HfZr6N7 (R-3m)

The starting structure is that of ZrN (Fm-3m), with 1/7 of the Zr replaced by Hf in one ordered arrangement.

VASP relaxed the cell in r2SCAN, with PBE PAW potentials (N, Zr_sv, Hf_pv), a 520 eV cutoff, Gaussian smearing of 0.1 eV. A copy was also relaxed with PBEsol (VASP) and the machine-learned potential MACE-MPA-0.

Computing times, on virtual CPUs of a shared Intel Xeon server
Method | k-points | One run
r2SCAN (VASP) | 10×10×10 | 4.6 min on 8 CPUs
PBEsol (VASP) | 10×10×10 | 3.1 min on 6 CPUs
MACE-MPA-0 | n/a | under 1 s on 1 CPU
One run is the wall time to compute the 14-atom cell from scratch, at fixed geometry with those k-points, plus any analysis of its bands, orbitals and charges, which differs between methods.

The density of states is a broadened average over interpolated bands, and can be 20% or more from the value at the Fermi level itself.

The crystal is trigonal (R-3m). Its primitive cell in extended XYZ format, in Å:
14
Lattice="1.6161 2.7991 0 -1.6161 2.7991 0 0 -1.8661 18.551" pbc="T T T"
N 0 3.732 2.662
N 0 0 0
N 0 0 15.889
N 0 1.866 13.239
N 0 3.732 10.527
N 0 0 8.024
N 0 1.866 5.313
Zr 0 1.866 1.328
Zr 0 1.866 17.223
Zr 0 3.732 14.559
Zr 0 0 11.914
Zr 0 3.732 6.638
Zr 0 0 3.992
Hf 0 1.866 9.276

Method | Formation energy (eV/atom) | Volume per atom (Å³) | Bulk modulus (GPa) | Density of states within 0.4 eV of E_F (states/eV per atom)
r2SCAN | −1.992 | 11.99 | n/a | 0.32
PBEsol | −1.974 | 11.74 | n/a | 0.32
MACE-MPA-0 | −1.757 | 12.16 | 254 | n/a

It has no band gap in r2SCAN, and the states at the Fermi level are mainly Zr d.

At 0 K, MACE-MPA-0 finds no imaginary vibration in a supercell of 56 atoms.